Relaxed structures: Mg3Zn5O8

The Mg and Zn atoms of Mg3Zn5O8 were arranged in different patterns on the sites that they share. All patterns used one cell of 16 atoms with 8 of these sites, and the atoms and the lattice relaxed.

Mg3Zn5O8 (P3m1), P3m1 order with 38% unlike pairs, relaxed in PBEsol (VASP):
{"group": "P3m1", "cell": {"a": 3.259, "c": 20.632}, "sites": [["Mg", "1a", 0, 0, 0.124], ["Mg", "1a", 0, 0, 0.3735], ["Mg", "1a", 0, 0, 0.6231], ["O", "1a", 0, 0, 0.2203], ["O", "1a", 0, 0, 0.4698], ["O", "1a", 0, 0, 0.7194], ["O", "1a", 0, 0, 0.9714], ["O", "1b", "1/3", "2/3", 0.0968], ["O", "1b", "1/3", "2/3", 0.3463], ["O", "1b", "1/3", "2/3", 0.5959], ["O", "1b", "1/3", "2/3", 0.8458], ["Zn", "1a", 0, 0, 0.8749], ["Zn", "1b", "1/3", "2/3", 0.0008], ["Zn", "1b", "1/3", "2/3", 0.2505], ["Zn", "1b", "1/3", "2/3", 0.5], ["Zn", "1b", "1/3", "2/3", 0.7495]]}
